Ir2NiCu2Al5 (Cm)

Ir2NiCu2Al5 was built from Ru2NiCu2Al5 (Cm; itself made from AlCu by substitution) by replacing Ru by Co, then replacing Co by Ir.

How was it computed?
The geometry is from r2SCAN (our DFT code, 500 eV cutoff) under symmetry constraints. Values from PBEsol (our DFT code) and the machine-learned potential MACE-MPA-0 follow a separate relaxation.

Computing times, on virtual CPUs of a shared AMD EPYC server
Method | k-points | One run
r2SCAN (our DFT code) | 8×8×8 | 3.4 min on 1 CPU
r2SCAN (VASP) | 8×8×8 | not given
PBEsol (our DFT code) | 8×8×8 | 2.7 min on 1 CPU
r2SCAN (our DFT code, second run) | 8×8×8 | 2.1 min on 1 CPU
HSE06 (our DFT code) | 8×8×8 | 89 s on 12 CPUs
HSEsol (our DFT code) | 8×8×8 | 95 s on 12 CPUs
MACE-MPA-0 | n/a | under 1 s on 1 CPU
One run is the wall time to compute the 10-atom cell from scratch, at fixed geometry with those k-points, plus any analysis of its bands, orbitals and charges, which differs between methods.

The properties listed below are for a state with no moment on Ni. The density of states is a broadened average over interpolated bands, and can be 20% or more from the value at the Fermi level itself.

Where are the atoms?
data_Ir2NiCu2Al5
_symmetry_space_group_name_H-M 'Cm'
_symmetry_Int_Tables_number 8
_cell_length_a 11.963
_cell_length_b 4.141
_cell_length_c 6.88
_cell_angle_alpha 90
_cell_angle_beta 123.33
_cell_angle_gamma 90
loop_
_atom_site_label
_atom_site_fract_x
_atom_site_fract_y
_atom_site_fract_z
Al1 0.5061 0 0.5154
Al2 0.1616 0 0.8469
Al3 0.8299 0 0.1363
Al4 0.3631 0 0.7342
Al5 0.6395 0 0.2718
Ni1 0.7447 0 0.7178
Cu1 0.9922 0 0.006
Cu2 0.099 0 0.4391
Ir1 0.2514 0 0.2606
Ir2 0.9124 0 0.5719

What is known of its stability?
At 0 K, MACE-MPA-0 finds no imaginary vibration in a supercell of 80 atoms.

What does the calculation predict?
Property | r2SCAN | PBEsol | MACE-MPA-0
Formation energy (eV/atom) | −0.554 | −0.509 | −0.530
Volume per atom (Å³) | 14.24 | 14.10 | 14.56
Bulk modulus (GPa) | n/a | n/a | 128
Density of states at E_F (states/eV per atom) | 0.38 | 0.40 | n/a

It has no band gap in r2SCAN. It has none in HSE06 or HSEsol either.